CdAl2O4 (P-42m)

CdAl2O4 was modelled from CdGa2O4 (P-42m) by replacing Ga by Al.

Method
Our DFT code relaxed the cell in HSE06, with our DFT code's soft PAW datasets, plane waves to 420 eV, Gaussian smearing of 0.02 eV. That geometry also served for RPA@r2SCAN (VASP). A copy was also relaxed with r2SCAN (our DFT code) and the machine-learned potential SevenNet-l3i5.

Computing times, on virtual CPUs of a shared AMD EPYC server
Method | k-points | One run
HSE06 (our DFT code) | 6×6×5 | 44 s on 2 CPUs
r2SCAN (our DFT code) | 6×6×5 | 25 s on 1 CPU
TASK (VASP) | 6×6×5 | not given
MS2 (GPAW) | 6×6×5 | not given
B3LYP (our DFT code) | 4×4×3 | 32 s on 1 CPU
RPA@r2SCAN (VASP) | n/a | not given
HSE06+BSE (VASP) | 6×6×5 | not given
SevenNet-l3i5 | n/a | under 1 s on 1 CPU
One run is the wall time to compute the 7-atom cell from scratch, at fixed geometry with those k-points, plus any analysis of its bands, orbitals and charges, which differs between methods. Semilocal runs correct the energies, forces and stresses of B3LYP (our DFT code) for a coarse k-mesh, and a single run's time leaves them out. The time of a method with +BSE in its name includes its semilocal bands and screening, but not the run whose gap it borrows. The RPA's time for a cell covers about twenty starts of its program, on the primitive cell and several k-meshes, which count as one run.

The RPA's numerical error is about 5 meV per atom in a crystal with a clear gap and 15 in one without, or at times three times that, so it doesn't resolve smaller differences.

Structure
data_CdAl2O4
_symmetry_space_group_name_H-M 'P-42m'
_symmetry_Int_Tables_number 111
_cell_length_a 4.224
_cell_length_b 4.224
_cell_length_c 5.141
_cell_angle_alpha 90
_cell_angle_beta 90
_cell_angle_gamma 90
loop_
_atom_site_label
_atom_site_fract_x
_atom_site_fract_y
_atom_site_fract_z
O1 0.2481 0.2481 0.3139
Al1 0 0.5 0.5
Cd1 0 0 0

Al has 4 O at 1.77 Å; Cd has 4 O at 2.19 Å.

Properties
Property | Method and value
Band gap (eV) | HSE06 gives 4.10, r2SCAN gives 2.99
Formation energy (eV/atom) | HSE06 gives −2.444, r2SCAN gives −2.581, RPA@r2SCAN gives −2.633, SevenNet-l3i5 gives −2.359
Volume per atom (Å³) | HSE06 gives 13.10, r2SCAN gives 13.08, SevenNet-l3i5 gives 13.57
Bulk modulus (GPa) | SevenNet-l3i5 gives 100
Harmonic-mean electron mass (m_e) | r2SCAN gives 0.366
Shear modulus (GPa) | SevenNet-l3i5 gives 40

In HSE06 the gap is indirect. Excitons were added by the Bethe-Salpeter equation (HSE06+BSE, in VASP), on r2SCAN bands moved rigidly to the gap of HSE06. The equation's k-mesh and limited bands can put its refractive index 5% off, or 10% near the absorption edge. HSE06's gap is often 1 to 3 eV too narrow in a wide-gap crystal, and about 1 eV in a thin film, which puts the excitons too low by as much, and an index up to 15% too high. In HSE06+BSE, the mean refractive index at 589 nm is 1.86. The cohesive energies that follow leave out zero-point motion and spin-orbit coupling. Auxiliary-field quantum Monte Carlo (AFQMC, in our DFT code with VASP) gives a cohesive energy of 5.36 ± 0.08 eV/atom at the HSE06 geometry, while PBEsol gives 5.56, r2SCAN gives 5.38, Hartree-Fock gives 3.67 and the RPA on Hartree-Fock's orbitals gives 5.02.

Stability
At 0 K, HSE06 finds no imaginary vibration at the zone centre.